Relaxed structures: Ti3NbZn8

In Ti3NbZn8, every Ti atom was replaced by Mn or Hf. Each began in the structure of Ti3NbZn8, and the atoms and the lattice relaxed within its symmetry.

Ti3NbZn8 (P3m1), spin-polarized, relaxed in PBEsol (VASP):
{"group": "P3m1", "cell": {"a": 5.008, "c": 7.998}, "sites": [["Nb", "1b", "1/3", "2/3", 0.8659], ["Ti", "1a", 0, 0, 0.3666], ["Ti", "1a", 0, 0, 0.9995], ["Ti", "1b", "1/3", "2/3", 0.506], ["Zn", "1c", "2/3", "1/3", 0.4332], ["Zn", "1c", "2/3", "1/3", 0.9341], ["Zn", "3d", 0.0114, 0.5057, 0.1836], ["Zn", "3d", 0.3226, 0.1613, 0.685]]}

Mn3NbZn8 (P3m1), spin-polarized, relaxed in PBEsol (VASP):
{"group": "P3m1", "cell": {"a": 4.898, "c": 7.923}, "sites": [["Mn", "1a", 0, 0, 0.3669], ["Mn", "1a", 0, 0, 0.984], ["Mn", "1b", "1/3", "2/3", 0.5187], ["Nb", "1b", "1/3", "2/3", 0.8687], ["Zn", "1c", "2/3", "1/3", 0.4331], ["Zn", "1c", "2/3", "1/3", 0.936], ["Zn", "3d", 0.0106, 0.5053, 0.1872], ["Zn", "3d", 0.3236, 0.1618, 0.6807]]}

Hf3NbZn8 (P3m1), relaxed in PBEsol (VASP):
{"group": "P3m1", "cell": {"a": 5.112, "c": 8.197}, "sites": [["Hf", "1a", 0, 0, 0.3683], ["Hf", "1a", 0, 0, 0.9928], ["Hf", "1b", "1/3", "2/3", 0.5116], ["Nb", "1b", "1/3", "2/3", 0.8667], ["Zn", "1c", "2/3", "1/3", 0.4343], ["Zn", "1c", "2/3", "1/3", 0.9329], ["Zn", "3d", 0.0121, 0.506, 0.1819], ["Zn", "3d", 0.3235, 0.1617, 0.6863]]}

Mn3NbZn8 (P3m1), held on the lattice of Ti3NbZn8, spin-polarized, relaxed in r2SCAN (VASP):
{"group": "P3m1", "cell": {"a": 5.04, "c": 8.084}, "sites": [["Mn", "1a", 0, 0, 0.369], ["Mn", "1a", 0, 0, 0.9889], ["Mn", "1b", "1/3", "2/3", 0.5164], ["Nb", "1b", "1/3", "2/3", 0.8685], ["Zn", "1c", "2/3", "1/3", 0.4318], ["Zn", "1c", "2/3", "1/3", 0.9352], ["Zn", "3d", 0.0108, 0.5054, 0.1847], ["Zn", "3d", 0.3247, 0.1624, 0.6825]]}

Mn3NbZn8 (P3m1), held on the lattice of Ti3NbZn8, spin-polarized, relaxed in PBEsol (VASP):
{"group": "P3m1", "cell": {"a": 5.008, "c": 7.998}, "sites": [["Mn", "1a", 0, 0, 0.3667], ["Mn", "1a", 0, 0, 0.9838], ["Mn", "1b", "1/3", "2/3", 0.524], ["Nb", "1b", "1/3", "2/3", 0.8658], ["Zn", "1c", "2/3", "1/3", 0.4328], ["Zn", "1c", "2/3", "1/3", 0.9355], ["Zn", "3d", 0.0115, 0.5058, 0.1864], ["Zn", "3d", 0.3229, 0.1615, 0.6811]]}
